Computed properties of Pd2AgCu3 (I4/mmm)

Pd2AgCu3 was built from Pd2AgCu3 (P4/mmm) by rearranging the Pd and Ag atoms into a pattern of space group I4/mmm.

How was it computed?
The geometry is from r2SCAN (our DFT code, 500 eV cutoff) under symmetry constraints. Single-point runs followed with the hybrid HSE06 (our DFT code). Values from PBEsol (our DFT code) and the machine-learned potential MACE-MPA-0 follow a separate relaxation.

Computing times, on virtual CPUs of a shared AMD EPYC server
Method | k-points | One run
r2SCAN (our DFT code) | 8×8×8 | 2 min on 1 CPU
r2SCAN (GPAW) | 8×8×8 | not given
PBEsol (our DFT code) | 8×8×8 | 90 s on 1 CPU
OFR2 (VASP) | 8×8×8 | not given
r2SCAN+SOC (our DFT code) | 8×8×8 | 2 min on 4 CPUs
HSE06 (our DFT code) | 8×8×8 | 3.7 min on 16 CPUs
MACE-MPA-0 | n/a | under 1 s on 1 CPU
One run is the wall time to compute the 12-atom cell from scratch, at fixed geometry with those k-points, plus any analysis of its bands, orbitals and charges, which differs between methods.

HSE06 tends to make a metal's bands too wide and its moments too large, so a GGA is often nearer to measurement. The density of states is a broadened average over interpolated bands, and can be 20% or more from the value at the Fermi level itself.

What does the calculation predict?
Property | r2SCAN | HSE06 | PBEsol | MACE-MPA-0
Formation energy (eV/atom) | −0.080 | n/a | −0.068 | −0.068
Volume per atom (Å³) | 13.55 | n/a | 13.28 | 14.16
Bulk modulus (GPa) | n/a | n/a | 169 | 129
Density of states within 0.4 eV of E_F (states/eV per atom) | 0.26 | 0.18 | 0.30 | n/a
Shear modulus (GPa) | n/a | n/a | 45 | 29
Debye temperature from elasticity (K) | n/a | n/a | 292 | 237

It has no band gap in r2SCAN. It has none in HSE06 either.

What is known of its stability?
At 0 K, PBEsol finds no imaginary vibration at the zone centre.

Where are the atoms?
data_Pd2AgCu3
_symmetry_space_group_name_H-M 'I4/mmm'
_symmetry_Int_Tables_number 139
_cell_length_a 4.258
_cell_length_b 4.258
_cell_length_c 17.933
_cell_angle_alpha 90
_cell_angle_beta 90
_cell_angle_gamma 90
loop_
_atom_site_label
_atom_site_fract_x
_atom_site_fract_y
_atom_site_fract_z
Cu1 0 0.5 0.0811
Cu2 0 0.5 0.25
Pd1 0 0 0
Pd2 0 0 0.5
Pd3 0 0 0.3344
Ag1 0 0 0.1661